Relaxed structures: BaHN

In BaHN, a fraction x of the Ba atoms was replaced by Ca. Every composition used one cell of 12 atoms with 4 of these sites, and the atoms and the lattice relaxed.

BaHN (I4mm), relaxed in TPSS (VASP):
{"group": "I4mm", "cell": {"a": 4.057, "c": 6.355}, "sites": [["Ba", "2a", 0, 0, 0.0059], ["H", "2a", 0, 0, 0.5694], ["N", "2a", 0, 0, 0.4055]]}

BaHN (I4mm), relaxed in PBEsol+D3 (SIESTA):
{"group": "I4mm", "cell": {"a": 3.988, "c": 6.248}, "sites": [["Ba", "2a", 0, 0, 0.0017], ["H", "2a", 0, 0, 0.5745], ["N", "2a", 0, 0, 0.4046]]}

Ba3CaH4N4 (I4mm), unstable to distortion according to a learned potential, relaxed in PBEsol (our DFT code):
{"group": "I4mm", "cell": {"a": 5.504, "c": 12.338}, "sites": [["Ba", "2a", 0, 0, 0.492], ["Ba", "4b", 0, 0.5, 0.2478], ["Ca", "2a", 0, 0, 0.9995], ["H", "2a", 0, 0, 0.2036], ["H", "2a", 0, 0, 0.7347], ["H", "4b", 0, 0.5, 0.4591], ["N", "2a", 0, 0, 0.2885], ["N", "2a", 0, 0, 0.8191], ["N", "4b", 0, 0.5, 0.0436]]}

Ba3CaH4N4 (I4mm), unstable to distortion according to a learned potential, relaxed in TPSS (VASP):
{"group": "I4mm", "cell": {"a": 5.576, "c": 12.472}, "sites": [["Ba", "2a", 0, 0, 0.4912], ["Ba", "4b", 0, 0.5, 0.2475], ["Ca", "2a", 0, 0, 0.9996], ["H", "2a", 0, 0, 0.2038], ["H", "2a", 0, 0, 0.7358], ["H", "4b", 0, 0.5, 0.46], ["N", "2a", 0, 0, 0.2875], ["N", "2a", 0, 0, 0.819], ["N", "4b", 0, 0.5, 0.0432]]}

Ba3CaH4N4 (I4mm), unstable to distortion according to a learned potential, relaxed in PBEsol+D3 (SIESTA):
{"group": "I4mm", "cell": {"a": 5.484, "c": 12.274}, "sites": [["Ba", "2a", 0, 0, 0.4935], ["Ba", "4b", 0, 0.5, 0.249], ["Ca", "2a", 0, 0, 0.0012], ["H", "2a", 0, 0, 0.2021], ["H", "2a", 0, 0, 0.7332], ["H", "4b", 0, 0.5, 0.4575], ["N", "2a", 0, 0, 0.2887], ["N", "2a", 0, 0, 0.8194], ["N", "4b", 0, 0.5, 0.0436]]}

BaCaH2N2 (I41md), unstable to distortion according to a learned potential, relaxed in PBEsol (our DFT code):
{"group": "I4_1md", "cell": {"a": 5.332, "c": 12.049}, "sites": [["Ba", "4a", 0, 0, 0.7416], ["Ca", "4a", 0, 0, 0.2522], ["H", "4a", 0, 0, 0.4469], ["H", "4a", 0, 0, 0.9794], ["N", "4a", 0, 0, 0.0658], ["N", "4a", 0, 0, 0.5333]]}

BaCaH2N2 (I41md), unstable to distortion according to a learned potential, relaxed in TPSS (VASP):
{"group": "I4_1md", "cell": {"a": 5.398, "c": 12.173}, "sites": [["Ba", "4a", 0, 0, 0.741], ["Ca", "4a", 0, 0, 0.2524], ["H", "4a", 0, 0, 0.4472], ["H", "4a", 0, 0, 0.9805], ["N", "4a", 0, 0, 0.0657], ["N", "4a", 0, 0, 0.5325]]}

BaCaH2N2 (I41md), unstable to distortion according to a learned potential, relaxed in PBEsol+D3 (SIESTA):
{"group": "I4_1md", "cell": {"a": 5.31, "c": 11.978}, "sites": [["Ba", "4a", 0, 0, 0.7429], ["Ca", "4a", 0, 0, 0.2538], ["H", "4a", 0, 0, 0.4452], ["H", "4a", 0, 0, 0.9778], ["N", "4a", 0, 0, 0.0661], ["N", "4a", 0, 0, 0.5334]]}

BaCa3H4N4 (I4mm), unstable to distortion according to a learned potential, relaxed in PBEsol (our DFT code):
{"group": "I4mm", "cell": {"a": 5.127, "c": 11.76}, "sites": [["Ba", "2a", 0, 0, 0.9904], ["Ca", "2a", 0, 0, 0.506], ["Ca", "4b", 0, 0.5, 0.2477], ["H", "2a", 0, 0, 0.2223], ["H", "2a", 0, 0, 0.6881], ["H", "4b", 0, 0.5, 0.468], ["N", "2a", 0, 0, 0.3111], ["N", "2a", 0, 0, 0.7759], ["N", "4b", 0, 0.5, 0.0566]]}

BaCa3H4N4 (I4mm), unstable to distortion according to a learned potential, relaxed in TPSS (VASP):
{"group": "I4mm", "cell": {"a": 5.19, "c": 11.871}, "sites": [["Ba", "2a", 0, 0, 0.99], ["Ca", "2a", 0, 0, 0.5063], ["Ca", "4b", 0, 0.5, 0.2476], ["H", "2a", 0, 0, 0.2233], ["H", "2a", 0, 0, 0.6885], ["H", "4b", 0, 0.5, 0.4685], ["N", "2a", 0, 0, 0.3109], ["N", "2a", 0, 0, 0.7751], ["N", "4b", 0, 0.5, 0.056]]}

BaCa3H4N4 (I4mm), unstable to distortion according to a learned potential, relaxed in PBEsol+D3 (SIESTA):
{"group": "I4mm", "cell": {"a": 5.093, "c": 11.708}, "sites": [["Ba", "2a", 0, 0, 0.9907], ["Ca", "2a", 0, 0, 0.5072], ["Ca", "4b", 0, 0.5, 0.2491], ["H", "2a", 0, 0, 0.2208], ["H", "2a", 0, 0, 0.6863], ["H", "4b", 0, 0.5, 0.4669], ["N", "2a", 0, 0, 0.3114], ["N", "2a", 0, 0, 0.7756], ["N", "4b", 0, 0.5, 0.0572]]}

CaHN (I4mm), relaxed in TPSS (VASP):
{"group": "I4mm", "cell": {"a": 3.534, "c": 5.676}, "sites": [["Ca", "2a", 0, 0, 0.9958], ["H", "2a", 0, 0, 0.5837], ["N", "2a", 0, 0, 0.4013]]}

CaHN (I4mm), relaxed in PBEsol+D3 (SIESTA):
{"group": "I4mm", "cell": {"a": 3.465, "c": 5.598}, "sites": [["Ca", "2a", 0, 0, 0.994], ["H", "2a", 0, 0, 0.5876], ["N", "2a", 0, 0, 0.3992]]}
